YPt4In (F-43m)

YPt4In was modelled from YNi4In (F-43m) by replacing Ni by Pt.

The geometry is from r2SCAN (500 eV cutoff) under symmetry constraints. Values from the hybrid HSE06 follow a separate relaxation.

Computing times, on virtual CPUs of a shared Intel Xeon server
Method | k-points | One run
r2SCAN | 10×10×10 | 67 s on 1 CPU
r2SCAN+rVV10 | 10×10×10 | 2.1 min on 1 CPU
HSE06 | 8×8×8 | 88 s on 8 CPUs
One run is the wall time to compute the 6-atom cell from scratch, at fixed geometry with those k-points, plus any analysis of its bands, orbitals and charges, which differs between methods.

A machine-learned potential finds that this structure, once disturbed, distorts and gains at least 21 meV per atom. The plasma energy is the unscreened one, from the bands' slopes on the Fermi surface, which was sampled on a fine grid of its own, and not on the k-mesh. It is not the plasmon's energy, which is shifted by transitions between bands. Among metals that have been measured, Drude fits to optical data mostly come within 10% of such values for simple and noble metals. They are up to about 40% lower for transition metals and their compounds, and lower still for strongly correlated ones. Spin-orbit coupling can matter with Pt: in tests on metals with 5d elements, it lowered the plasma energy by 5% typically and 17% at most. The product ρλ of resistivity and mean free path follows from the Fermi surface alone, which was sampled on a fine grid of its own, and not on the k-mesh. It assumes one mean free path λ for all electrons, and gives neither ρ nor λ by itself. The smaller it is, the less resistivity a thin film's or wire's surfaces add. As a guide to real films it is rough: among metals that have been measured, fits to resistivity against thickness match it for some, and are larger for most, at times tenfold. Spin-orbit coupling can matter with Pt: in tests on W and Pt, it raised ρλ by 10 to 25%. HSE06 tends to make a metal's bands too wide and its moments too large, so a GGA is often nearer to measurement.

The crystal is cubic (F-43m). Its primitive cell in POSCAR format:
YPt4In
1.0
0 3.794 3.794
3.794 0 3.794
3.794 3.794 0
Pt Y In
4 1 1
Direct
0.3754 0.8737 0.3754
0.3754 0.3754 0.8737
0.3754 0.3754 0.3754
0.8737 0.3754 0.3754
0 0 0
0.75 0.75 0.75

Method | Formation energy (eV/atom) | Volume per atom (Å³) | Drude plasma energy (mean over directions), in eV | Resistivity times mean free path, ρλ (mean over directions), in 10⁻¹⁶ Ω m²
r2SCAN | −0.878 | 18.20 | 3.64 | 15.3
HSE06 | −0.952 | 18.10 | n/a | n/a

It has no band gap in r2SCAN. It has none in HSE06 either.

At 0 K, PBEsol in a DFT program finds it unstable, with imaginary vibration at the zone centre (down to 44i cm⁻¹).